Relaxed structures: Ga2NP

In Ga2NP, one N atom in 8 was replaced by C, O or S. All runs used one cell of 32 atoms, in which the atoms and the lattice relaxed.

Ga2NP (P-4m2), relaxed in LDA (VASP):
{"group": "P-4m2", "cell": {"a": 3.492, "c": 4.918}, "sites": [["Ga", "2g", 0, 0.5, 0.7936], ["N", "1a", 0, 0, 0], ["P", "1c", 0.5, 0.5, 0.5]]}

C substituting for N in Ga2NP (P-4m2), 1 in 8, relaxed in LDA (VASP):
{"group": "I-42m", "cell": {"a": 9.771, "c": 10.063}, "sites": [["C", "2a", 0, 0, 0], ["Ga", "8i", 0.1236, 0.1236, 0.8983], ["Ga", "8i", 0.1248, 0.1248, 0.397], ["Ga", "16j", 0.1245, 0.3743, 0.102], ["N", "2b", 0, 0, 0.5], ["N", "4c", 0, 0.5, 0], ["N", "8i", 0.2491, 0.2491, 0.4993], ["P", "16j", 0.0015, 0.2507, 0.7487]]}

O substituting for N in Ga2NP (P-4m2), 1 in 8, relaxed in LDA (VASP):
{"group": "I-42m", "cell": {"a": 9.946, "c": 9.768}, "sites": [["Ga", "8i", 0.1229, 0.1229, 0.3965], ["Ga", "8i", 0.1329, 0.1329, 0.8964], ["Ga", "16j", 0.1231, 0.3737, 0.6027], ["N", "2b", 0, 0, 0.5], ["N", "4c", 0, 0.5, 0], ["N", "8i", 0.2466, 0.2466, 0.501], ["O", "2a", 0, 0, 0], ["P", "16j", 0.0014, 0.2496, 0.2477]]}

S substituting for N in Ga2NP (P-4m2), 1 in 8, relaxed in LDA (VASP):
{"group": "I-42m", "cell": {"a": 10.044, "c": 9.87}, "sites": [["Ga", "8i", 0.1196, 0.1196, 0.3952], ["Ga", "8i", 0.1492, 0.1492, 0.8813], ["Ga", "16j", 0.1219, 0.3753, 0.6001], ["N", "2b", 0, 0, 0.5], ["N", "4c", 0, 0.5, 0], ["N", "8i", 0.2413, 0.2413, 0.4999], ["P", "16j", 0.0018, 0.2538, 0.2506], ["S", "2a", 0, 0, 0]]}
